Relaxed structures: Ti3C2Si

One point defect at a time was put into Ti3C2Si: C vacancy; Si vacancy. The perfect cell has 48 atoms. Its lattice was held, and the atoms relaxed.

A neutral Si vacancy in Ti3C2Si (P63/mmc), 48-atom cell, relaxed in PBEsol (VASP):
{"group": "P-6m2", "cell": {"a": 6.086, "c": 17.586}, "sites": [["C", "2h", "1/3", "2/3", 0.3242], ["C", "2i", "2/3", "1/3", 0.1792], ["C", "6n", 0.1666, 0.3331, 0.1793], ["C", "6n", 0.3349, 0.1674, 0.3251], ["Si", "1a", 0, 0, 0], ["Si", "3j", 0.001, 0.5005, 0], ["Si", "3k", 0.0284, 0.5142, 0.5], ["Ti", "2g", 0, 0, 0.2515], ["Ti", "2h", "1/3", "2/3", 0.1166], ["Ti", "2i", "2/3", "1/3", 0.3897], ["Ti", "6n", 0.1671, 0.3342, 0.3853], ["Ti", "6n", 0.3335, 0.1667, 0.1163], ["Ti", "6n", 0.5007, 0.0013, 0.2513]]}
